LuNd2Ni3Si6 (Cmmm)

The starting structure is that of LuMnGe2 (Cmmm), with the Lu on one of its sites replaced by Nd, Mn replaced by Ni, and Ge replaced by Si.

Method
VASP relaxed the atoms and the lattice in PBE, with PBE PAW potentials (Si, Ni_pv, Nd_3, Lu_3), a 520 eV cutoff, Gaussian smearing of 0.1 eV and 5×5×4 k-points along the computed cell's own vectors. The spins are collinear and spin–orbit coupling is left out, so no moment has an orbital part. An atom's moment is the part within a sphere round it, so the atoms' moments needn't add up to the cell's.

Computing times, on virtual CPUs of a shared Intel Xeon server
Method | k-points | Work | Runs | Total CPU time
PBE (VASP) | 5×5×4 | 1 cell of 24 atoms, relaxed | 5 | 14 h
A total includes any relaxation, mostly from another method's geometry, and further runs for band edges, spin states, other properties or references, whose cells and meshes can differ.

A machine-learned potential finds that the relaxed structure, once disturbed, distorts and gains about 17 meV per atom or more. The 4f electrons of Nd are frozen in the core, as in Nd³⁺, so no computed moment includes theirs. By Hund's rules the free ion has 3.27 μB, from spin and orbit together, and a crystal's field can lower that. The PBE formation energy is against the pure elements, each relaxed by the same method, and has no fitted corrections. In a test on known compounds, such values lay typically 0.05 eV per atom from measured enthalpies, and over 0.18 in one case of ten. It doesn't show whether the crystal is stable against other compounds.

Structure
The crystal is orthorhombic, Cmmm (No. 65), with a = 5.307 Å, b = 19.546 Å, c = 7.925 Å. These and the sites are of the conventional cell, and the computed one has 24 atoms.

Element | Site | Position | Spin moment in PBE, without the 4f electrons of Nd (μB)
Si | 4j | 0, 0.2097, 1/2 | 0.00
Si | 8n | 0, 0.3386, 0.1456 | 0.00
Si | 4g | 0.2605, 0, 0 | 0.00
Si | 4h | 0.2562, 0, 1/2 | 0.00
Si | 4i | 0, 0.2184, 0 | 0.00
Ni | 8m | 1/4, 1/4, 0.2633 | 0.00
Ni | 4l | 0, 1/2, 0.2497 | 0.00
Nd | 8n | 0, 0.0974, 0.2433 | 0.00
Lu | 4j | 0, 0.3598, 1/2 | 0.00

Results
Property | Method and value
Net spin moment of the 24-atom cell, without the 4f electrons of Nd | PBE gives 0.00 μB
Formation energy | PBE gives −0.572 eV/atom
Volume | PBE gives 17.13 Å³ per atom

In PBE the state given has no atom with a moment of 0.1 μB or more, and no gap or one of under 0.1 eV. Its spins started with sizes of 1.5 μB on Ni. The crystal was first relaxed from a start with parallel spins, and two other patterns of signs were then tried at that geometry. Both ended with much the same moments as the first. An order that wasn't tried may lie lower. The relaxation kept the symmetry of the atoms and their starting spins. Any distortions of under 0.02 Å were then averaged out.